Relaxed structures: HfTiN2

In HfTiN2, every Hf atom was replaced by Sc, Zr, Mo or In. Each began in the structure of HfTiN2, and the atoms and the lattice relaxed within its symmetry.

ScTiN2 (P4/mmm), relaxed in LDA (VASP):
{"group": "P4/mmm", "cell": {"a": 3.04, "c": 4.293}, "sites": [["N", "1b", 0, 0, 0.5], ["N", "1c", 0.5, 0.5, 0], ["Sc", "1a", 0, 0, 0], ["Ti", "1d", 0.5, 0.5, 0.5]]}

ZrTiN2 (P4/mmm), relaxed in LDA (VASP):
{"group": "P4/mmm", "cell": {"a": 3.103, "c": 4.369}, "sites": [["N", "1b", 0, 0, 0.5], ["N", "1c", 0.5, 0.5, 0], ["Ti", "1d", 0.5, 0.5, 0.5], ["Zr", "1a", 0, 0, 0]]}

TiInN2 (P4/mmm), held on the lattice of HfTiN2, relaxed in LDA (VASP):
{"group": "P4/mmm", "cell": {"a": 3.075, "c": 4.334}, "sites": [["In", "1a", 0, 0, 0], ["N", "1b", 0, 0, 0.5], ["N", "1c", 0.5, 0.5, 0], ["Ti", "1d", 0.5, 0.5, 0.5]]}
